Relaxed structures: Ti4AgAl5

In Ti4AgAl5, every Ag atom was replaced by Ru or Pt. Each began in the structure of Ti4AgAl5, and the atoms and the lattice relaxed within its symmetry.

Ti4RuAl5 (P4/mmm), relaxed in PBEsol (VASP):
{"group": "P4/mmm", "cell": {"a": 2.879, "c": 18.574}, "sites": [["Al", "1d", 0.5, 0.5, 0.5], ["Al", "2h", 0.5, 0.5, 0.0797], ["Al", "2h", 0.5, 0.5, 0.2898], ["Ru", "1a", 0, 0, 0], ["Ti", "2g", 0, 0, 0.186], ["Ti", "2g", 0, 0, 0.395]]}

Ti4PtAl5 (P4/mmm), relaxed in PBEsol (VASP):
{"group": "P4/mmm", "cell": {"a": 2.825, "c": 19.414}, "sites": [["Al", "1d", 0.5, 0.5, 0.5], ["Al", "2h", 0.5, 0.5, 0.0899], ["Al", "2h", 0.5, 0.5, 0.2939], ["Pt", "1a", 0, 0, 0], ["Ti", "2g", 0, 0, 0.1902], ["Ti", "2g", 0, 0, 0.3968]]}
